Crystal record: KNa2As (R3m)

KNa2As was derived from KNa2P (R3m) by replacing P by As.

r2SCAN: meta-GGA DFT (VASP), gave the structure
HSE06: hybrid DFT (VASP), at the r2SCAN geometry
PBEsol: plane-wave DFT (Quantum ESPRESSO), relaxed for itself
PET-MAD-S 1.6: machine-learned potential, relaxed for itself

Computing times, on virtual CPUs of a shared Intel Xeon server
Method | k-points | One run
r2SCAN (VASP) | 9×9×9 | not given
PBEsol (Quantum ESPRESSO) | 9×9×9 | 3.5 min on 2 CPUs
SCAN (VASP) | 9×9×9 | not given
OFR2 (VASP) | 9×9×9 | not given
HSE06 (VASP) | 5×5×5 | not given
PET-MAD-S 1.6 | n/a | under 1 s on 1 CPU
One run is the wall time to compute the 4-atom cell from scratch, at fixed geometry with those k-points, plus any analysis of its bands, orbitals and charges, which differs between methods.

The density of states is a broadened average over interpolated bands, and can be 20% or more from the value at the Fermi level itself.

data_KNa2As
_symmetry_space_group_name_H-M 'R3m'
_symmetry_Int_Tables_number 160
_cell_length_a 5.045
_cell_length_b 5.045
_cell_length_c 17.453
_cell_angle_alpha 90
_cell_angle_beta 90
_cell_angle_gamma 120
loop_
_atom_site_label
_atom_site_fract_x
_atom_site_fract_y
_atom_site_fract_z
Na1 0 0 0.8123
Na2 0 0 0.5338
As1 0 0 0.1971
K1 0 0 0.9989

Band gap (eV): r2SCAN gives 0.30, HSE06 gives 0.44, PBEsol gives 0.00
Formation energy (eV/atom): r2SCAN gives −0.483, PBEsol gives −0.333, PET-MAD-S 1.6 gives −0.479
Volume per atom (Å³): r2SCAN gives 32.05, PBEsol gives 31.43, PET-MAD-S 1.6 gives 32.33
Bulk modulus (GPa): PBEsol gives 14, PET-MAD-S 1.6 gives 15
Density of states at E_F (states/eV per atom): PBEsol gives 0.17
Shear modulus (GPa): PBEsol gives 9, PET-MAD-S 1.6 gives 10
Debye temperature from elasticity (K): PBEsol gives 214, PET-MAD-S 1.6 gives 230

In r2SCAN the valence edge is mainly As p; the conduction edge is mainly As s and Na s.

At 0 K, PBEsol finds no imaginary vibration at the zone centre.